Crystal record: TiPt2S2Se4 (C2/m)

This crystal was built from HfPt2S2Se4 (C2/m; itself made from PtSe2 by substitution) by replacing Hf by Ti.

Method
We optimised the atoms and lattice with plane-wave r2SCAN+D3(BJ), keeping the symmetry. For comparison we relaxed it with the hybrid HSE06+D3(BJ) and rVV10.

Computing times, on virtual CPUs of a shared AMD EPYC server
Method | k-points | One run
r2SCAN+D3(BJ) | 8×8×4 | 96 s on 1 CPU
rVV10 | 8×8×4 | 64 s on 1 CPU
r2SCAN+SOC | 8×8×4 | 2.1 min on 2 CPUs
HSE06+D3(BJ) | 4×4×2 | 66 s on 1 CPU
One run is the wall time to compute the 9-atom cell from scratch, at fixed geometry with those k-points, plus any analysis of its bands, orbitals and charges, which differs between methods. Semilocal runs correct the energies, forces and stresses of HSE06+D3(BJ) for a coarse k-mesh, and a single run's time leaves them out.

A machine-learned potential finds that this structure, once disturbed, distorts and gains at least 17 meV per atom. Spin-orbit coupling is left out of the properties listed below, though the crystal holds Pt. The formation energy's elemental references include the S8 molecule. HSE06+D3(BJ): In tests on layered crystals, this functional made a layer's own lattice about 1% too small, and put the layers about 3% too close. The HSE06+D3(BJ) k-mesh is coarse, which can put its gap about 0.05 eV off.

Structure
The crystal is monoclinic (C2/m). Its primitive cell in extended XYZ format, in Å:
9
Lattice="6.5873 -1.805 -0.0444 6.5873 1.805 -0.0444 -2.0135 0 7.9709" pbc="T T T"
S 4.922 0 5.472
S 6.239 0 2.41
Se 9.29 0 7.711
Se 1.336 0 5.002
Se 9.825 0 2.88
Se 1.871 0 0.171
Ti -1.007 0 3.985
Pt 7.111 0 6.509
Pt 4.05 0 1.373

Stability
At 0 K, r2SCAN+D3(BJ) finds it unstable, with imaginary vibration at the zone centre (down to 113i cm⁻¹).

Properties
Property | r2SCAN+D3(BJ) | HSE06+D3(BJ) | rVV10
Band gap (eV) | 0.49 | 0.52 | 0.17
Formation energy (eV/atom) | −0.753 | −0.756 | −0.636
Volume per atom (Å³) | 21.02 | 19.56 | 21.68
Bulk modulus (GPa) | n/a | 53 | n/a
Shear modulus (GPa) | n/a | 33 | n/a

In r2SCAN+D3(BJ) the gap is nearly direct; the valence edge is mainly Se p and S p; the conduction edge is mainly Ti d.